Relaxed structures: Si2GeSn

One point defect at a time was put into Si2GeSn: Si vacancy (next to 1 Ge and 3 Si); Sn vacancy. The perfect cell has 32 atoms. Its lattice was held, and the atoms relaxed.

Si2GeSn (Ama2), relaxed in HSE06:
{"group": "Ama2", "cell": {"a": 4.046, "b": 11.599, "c": 8.23}, "sites": [["Ge", "4b", 0.25, 0.3075, 0.0511], ["Si", "4b", 0.25, 0.3099, 0.5745], ["Si", "4b", 0.25, 0.4383, 0.8091], ["Sn", "4b", 0.25, 0.4251, 0.3153]]}

A neutral Sn vacancy in Si2GeSn (Ama2), 32-atom cell, relaxed in r2SCAN:
31
Lattice="0 0 -8.2336 -8.0952 5.806 -4.1168 8.0952 5.806 -4.1168" pbc="T T T"
Si 0.985 10.882 -13.897
Ge -3.164 9.216 -11.992
Si -5.201 7.744 -11.863
Si -0.989 8.092 -11.678
Si 2.967 8.055 -11.694
Ge 1.029 9.596 -11.742
Si 5.007 5.038 -9.798
Si -3.087 5.074 -9.795
Si 0.961 5.061 -9.796
Si -5.124 6.489 -9.78
Si -1.051 6.526 -9.798
Si 2.995 6.504 -9.796
Si 7.044 6.491 -9.795
Ge -0.975 8.154 -7.875
Ge 0.973 3.476 -7.838
Ge -3.077 3.569 -7.792
Ge 2.983 8.088 -7.837
Si 1.062 9.626 -7.746
Si -1.072 2.146 -7.635
Ge -5.168 7.775 -7.625
Si -3.15 9.278 -7.561
Sn 5.012 4.806 -5.647
Sn 0.955 4.863 -5.633
Sn -3.296 5.09 -5.643
Sn 3.002 6.702 -5.632
Sn -1.055 6.759 -5.647
Sn -6.119 5.781 -5.539
Ge -1.062 2.19 -3.676
Si 0.99 3.51 -3.46
Si -3.067 3.613 -3.518
Sn -0.844 0.671 -1.526

A neutral Sn vacancy in Si2GeSn (Ama2), 32-atom cell, relaxed in PBEsol:
31
Lattice="0 0 -8.226 -8.0184 5.8273 -4.113 8.0184 5.8273 -4.113" pbc="T T T"
Si 0.973 10.921 -13.885
Ge -3.139 9.237 -11.999
Si -5.142 7.744 -11.873
Si -0.969 8.131 -11.651
Si 2.93 8.098 -11.665
Ge 1.012 9.664 -11.704
Si -3.06 5.09 -9.787
Si 0.952 5.08 -9.788
Si 4.962 5.06 -9.791
Si -5.072 6.513 -9.772
Si -1.043 6.547 -9.791
Si 2.967 6.527 -9.788
Si 6.978 6.517 -9.787
Ge -0.961 8.196 -7.886
Ge 0.97 3.473 -7.849
Ge -3.042 3.595 -7.777
Ge 2.949 8.134 -7.849
Si 1.043 9.69 -7.76
Si -1.069 2.139 -7.635
Ge -5.111 7.77 -7.591
Si -3.13 9.303 -7.538
Sn 0.957 4.846 -5.626
Sn 4.914 4.79 -5.643
Sn -3.236 5.143 -5.636
Sn -0.995 6.816 -5.642
Sn 2.962 6.761 -5.626
Sn -6.06 5.803 -5.535
Ge -1.058 2.186 -3.664
Si -3.031 3.641 -3.522
Si 0.989 3.509 -3.439
Sn -0.865 0.638 -1.523
